Computed properties of Sr4AlVO8 (C2/m)

This crystal was derived from Sr4AlTaO8 (C2/m; itself made from Sr2VO4 by substitution) by replacing Ta by V.

Method
PBE: plane-wave DFT, gave the structure
HSE06: hybrid DFT, at the PBE geometry
PET-MAD-S 1.6: machine-learned potential, relaxed for itself
r2SCAN: meta-GGA DFT, relaxed for itself

Computing times, on virtual CPUs of a shared Intel Xeon (Granite Rapids) server
Method | k-points | One run
PBE | 7×7×3 | 33 s on 1 CPU
r2SCAN | 7×7×3 | 53 s on 1 CPU
HSE06 | 4×4×2 | 5.8 min on 1 CPU
PET-MAD-S 1.6 | n/a | under 1 s on 1 CPU
One run is the wall time to compute the 14-atom cell from scratch, at fixed geometry with those k-points, plus any analysis of its bands, orbitals and charges, which differs between methods.

Structure
The crystal is monoclinic (C2/m). Its primitive cell in extended XYZ format, in Å:
14
Lattice="6.5892 -1.9141 -0.0241 6.5892 1.9141 -0.0241 -2.1914 0 7.3229" pbc="T T T"
O 10.244 0 3.074
O 1.897 0 0.581
O 6.589 0 -0.024
O 12.61 0 1.831
O 9.09 0 6.694
O 0.743 0 4.201
O 5.493 0 3.637
O -1.623 0 5.443
Al 0 0 0
Sr 7.809 0 2.245
Sr 4.312 0 1.204
Sr 6.675 0 6.07
Sr 3.178 0 5.03
V -1.096 0 3.661

Al has 6 O at 1.91 to 1.98 Å; V has 6 O at 1.86 to 1.92 Å.

Properties
Property | PBE | HSE06 | PET-MAD-S 1.6 | r2SCAN
Band gap (eV) | 1.13 | 2.27 | n/a | 1.35
Formation energy (eV/atom) | −2.811 | n/a | n/a | −3.099
Volume per atom (Å³) | 13.18 | n/a | 12.85 | 12.86
Bulk modulus (GPa) | 121 | n/a | 130 | n/a
Shear modulus (GPa) | 72 | n/a | 83 | n/a
Highest TO phonon at Γ (cm⁻¹) | 691 | n/a | 715 | n/a

In PBE the gap is indirect; the valence edge is mainly O p; the conduction edge is mainly V d.

Stability
At 0 K, PBE finds it unstable, with imaginary vibration at the zone centre (down to 330i cm⁻¹).